Relaxed structures: Ag5Cu

In Ag5Cu, every Cu atom was replaced by Li, Zn, Pt or Au. Each began in the structure of Ag5Cu, and the atoms and the lattice relaxed within its symmetry.

Ag5Cu (Pmmm), relaxed in GAM (VASP):
{"group": "Pmmm", "cell": {"a": 2.942, "b": 4.154, "c": 8.941}, "sites": [["Ag", "1h", 0.5, 0.5, 0.5], ["Ag", "2q", 0, 0, 0.3275], ["Ag", "2t", 0.5, 0.5, 0.1584], ["Cu", "1a", 0, 0, 0]]}

Ag5Cu (Pmmm), relaxed in HSE06 (our DFT code):
{"group": "Pmmm", "cell": {"a": 2.889, "b": 4.051, "c": 8.628}, "sites": [["Ag", "1h", 0.5, 0.5, 0.5], ["Ag", "2q", 0, 0, 0.3269], ["Ag", "2t", 0.5, 0.5, 0.1586], ["Cu", "1a", 0, 0, 0]]}

Ag5Cu (Pmmm), relaxed in LDA (SIESTA):
{"group": "Pmmm", "cell": {"a": 2.796, "b": 3.848, "c": 8.55}, "sites": [["Ag", "1h", 0.5, 0.5, 0.5], ["Ag", "2q", 0, 0, 0.3267], ["Ag", "2t", 0.5, 0.5, 0.1565], ["Cu", "1a", 0, 0, 0]]}

Ag5Li (Pmmm), relaxed in PBEsol (our DFT code):
{"group": "Pmmm", "cell": {"a": 2.819, "b": 4.06, "c": 8.544}, "sites": [["Ag", "1h", 0.5, 0.5, 0.5], ["Ag", "2q", 0, 0, 0.3297], ["Ag", "2t", 0.5, 0.5, 0.1622], ["Li", "1a", 0, 0, 0]]}

Ag5Li (Pmmm), relaxed in GAM (VASP) (doubtful: it relaxed to a cell whose proportions differ from the given one's by over 8%):
{"group": "Pmmm", "cell": {"a": 3.067, "b": 4.067, "c": 9.18}, "sites": [["Ag", "1h", 0.5, 0.5, 0.5], ["Ag", "2q", 0, 0, 0.3326], ["Ag", "2t", 0.5, 0.5, 0.1615], ["Li", "1a", 0, 0, 0]]}

Ag5Li (Pmmm), relaxed in HSE06 (our DFT code):
{"group": "Pmmm", "cell": {"a": 2.896, "b": 4.175, "c": 8.608}, "sites": [["Ag", "1h", 0.5, 0.5, 0.5], ["Ag", "2q", 0, 0, 0.3293], ["Ag", "2t", 0.5, 0.5, 0.1632], ["Li", "1a", 0, 0, 0]]}

Ag5Li (Pmmm), relaxed in LDA (SIESTA):
{"group": "Pmmm", "cell": {"a": 2.793, "b": 3.994, "c": 8.448}, "sites": [["Ag", "1h", 0.5, 0.5, 0.5], ["Ag", "2q", 0, 0, 0.3292], ["Ag", "2t", 0.5, 0.5, 0.1612], ["Li", "1a", 0, 0, 0]]}

Ag5Zn (Pmmm), relaxed in PBEsol (our DFT code):
{"group": "Pmmm", "cell": {"a": 2.868, "b": 3.972, "c": 8.55}, "sites": [["Ag", "1h", 0.5, 0.5, 0.5], ["Ag", "2q", 0, 0, 0.3294], ["Ag", "2t", 0.5, 0.5, 0.1605], ["Zn", "1a", 0, 0, 0]]}

Ag5Zn (Pmmm), relaxed in GAM (VASP):
{"group": "Pmmm", "cell": {"a": 2.987, "b": 4.19, "c": 8.926}, "sites": [["Ag", "1h", 0.5, 0.5, 0.5], ["Ag", "2q", 0, 0, 0.3297], ["Ag", "2t", 0.5, 0.5, 0.1611], ["Zn", "1a", 0, 0, 0]]}

Ag5Zn (Pmmm), relaxed in HSE06 (our DFT code):
{"group": "Pmmm", "cell": {"a": 2.952, "b": 4.062, "c": 8.607}, "sites": [["Ag", "1h", 0.5, 0.5, 0.5], ["Ag", "2q", 0, 0, 0.3291], ["Ag", "2t", 0.5, 0.5, 0.1614], ["Zn", "1a", 0, 0, 0]]}

Ag5Zn (Pmmm), relaxed in LDA (SIESTA):
{"group": "Pmmm", "cell": {"a": 2.838, "b": 3.901, "c": 8.482}, "sites": [["Ag", "1h", 0.5, 0.5, 0.5], ["Ag", "2q", 0, 0, 0.3292], ["Ag", "2t", 0.5, 0.5, 0.1597], ["Zn", "1a", 0, 0, 0]]}

Ag5Pt (Pmmm), relaxed in PBEsol (our DFT code):
{"group": "Pmmm", "cell": {"a": 2.832, "b": 4.045, "c": 8.522}, "sites": [["Ag", "1h", 0.5, 0.5, 0.5], ["Ag", "2q", 0, 0, 0.3316], ["Ag", "2t", 0.5, 0.5, 0.1634], ["Pt", "1a", 0, 0, 0]]}

Ag5Pt (Pmmm), relaxed in GAM (VASP):
{"group": "Pmmm", "cell": {"a": 2.96, "b": 4.206, "c": 8.903}, "sites": [["Ag", "1h", 0.5, 0.5, 0.5], ["Ag", "2q", 0, 0, 0.3295], ["Ag", "2t", 0.5, 0.5, 0.1616], ["Pt", "1a", 0, 0, 0]]}

Ag5Pt (Pmmm), relaxed in HSE06 (our DFT code):
{"group": "Pmmm", "cell": {"a": 2.869, "b": 4.129, "c": 8.676}, "sites": [["Ag", "1h", 0.5, 0.5, 0.5], ["Ag", "2q", 0, 0, 0.3302], ["Ag", "2t", 0.5, 0.5, 0.1618], ["Pt", "1a", 0, 0, 0]]}

Ag5Pt (Pmmm), relaxed in LDA (SIESTA):
{"group": "Pmmm", "cell": {"a": 2.804, "b": 4.008, "c": 8.445}, "sites": [["Ag", "1h", 0.5, 0.5, 0.5], ["Ag", "2q", 0, 0, 0.3318], ["Ag", "2t", 0.5, 0.5, 0.1637], ["Pt", "1a", 0, 0, 0]]}

Ag5Au (Pmmm), relaxed in r2SCAN (our DFT code):
{"group": "Pmmm", "cell": {"a": 2.868, "b": 4.146, "c": 8.732}, "sites": [["Ag", "1h", 0.5, 0.5, 0.5], ["Ag", "2q", 0, 0, 0.3341], ["Ag", "2t", 0.5, 0.5, 0.1678], ["Au", "1a", 0, 0, 0]]}

Ag5Au (Pmmm), relaxed in PBEsol (our DFT code):
{"group": "Pmmm", "cell": {"a": 2.841, "b": 4.08, "c": 8.638}, "sites": [["Ag", "1h", 0.5, 0.5, 0.5], ["Ag", "2q", 0, 0, 0.3339], ["Ag", "2t", 0.5, 0.5, 0.1677], ["Au", "1a", 0, 0, 0]]}

Ag5Au (Pmmm), relaxed in GAM (VASP):
{"group": "Pmmm", "cell": {"a": 2.973, "b": 4.293, "c": 9.021}, "sites": [["Ag", "1h", 0.5, 0.5, 0.5], ["Ag", "2q", 0, 0, 0.3334], ["Ag", "2t", 0.5, 0.5, 0.1669], ["Au", "1a", 0, 0, 0]]}

Ag5Au (Pmmm), relaxed in HSE06 (our DFT code):
{"group": "Pmmm", "cell": {"a": 2.899, "b": 4.201, "c": 8.695}, "sites": [["Ag", "1h", 0.5, 0.5, 0.5], ["Ag", "2q", 0, 0, 0.3334], ["Ag", "2t", 0.5, 0.5, 0.1664], ["Au", "1a", 0, 0, 0]]}

Ag5Au (Pmmm), relaxed in LDA (SIESTA):
{"group": "Pmmm", "cell": {"a": 2.819, "b": 4.041, "c": 8.549}, "sites": [["Ag", "1h", 0.5, 0.5, 0.5], ["Ag", "2q", 0, 0, 0.3344], ["Ag", "2t", 0.5, 0.5, 0.1683], ["Au", "1a", 0, 0, 0]]}

Ag5Li (Pmmm), held on the lattice of Ag5Cu, relaxed in r2SCAN (our DFT code):
{"group": "Pmmm", "cell": {"a": 2.845, "b": 3.958, "c": 8.722}, "sites": [["Ag", "1h", 0.5, 0.5, 0.5], ["Ag", "2q", 0, 0, 0.3289], ["Ag", "2t", 0.5, 0.5, 0.1595], ["Li", "1a", 0, 0, 0]]}

Ag5Li (Pmmm), held on the lattice of Ag5Cu, relaxed in PBEsol (our DFT code):
{"group": "Pmmm", "cell": {"a": 2.819, "b": 3.91, "c": 8.618}, "sites": [["Ag", "1h", 0.5, 0.5, 0.5], ["Ag", "2q", 0, 0, 0.3293], ["Ag", "2t", 0.5, 0.5, 0.16], ["Li", "1a", 0, 0, 0]]}

Ag5Li (Pmmm), held on the lattice of Ag5Cu, relaxed in GAM (VASP):
{"group": "Pmmm", "cell": {"a": 2.942, "b": 4.155, "c": 8.938}, "sites": [["Ag", "1h", 0.5, 0.5, 0.5], ["Ag", "2q", 0, 0, 0.3315], ["Ag", "2t", 0.5, 0.5, 0.1612], ["Li", "1a", 0, 0, 0]]}

Ag5Li (Pmmm), held on the lattice of Ag5Cu, relaxed in HSE06 (our DFT code):
{"group": "Pmmm", "cell": {"a": 2.889, "b": 4.051, "c": 8.625}, "sites": [["Ag", "1h", 0.5, 0.5, 0.5], ["Ag", "2q", 0, 0, 0.3291], ["Ag", "2t", 0.5, 0.5, 0.1615], ["Li", "1a", 0, 0, 0]]}

Ag5Li (Pmmm), held on the lattice of Ag5Cu, relaxed in LDA (SIESTA):
{"group": "Pmmm", "cell": {"a": 2.796, "b": 3.847, "c": 8.552}, "sites": [["Ag", "1h", 0.5, 0.5, 0.5], ["Ag", "2q", 0, 0, 0.3288], ["Ag", "2t", 0.5, 0.5, 0.1587], ["Li", "1a", 0, 0, 0]]}
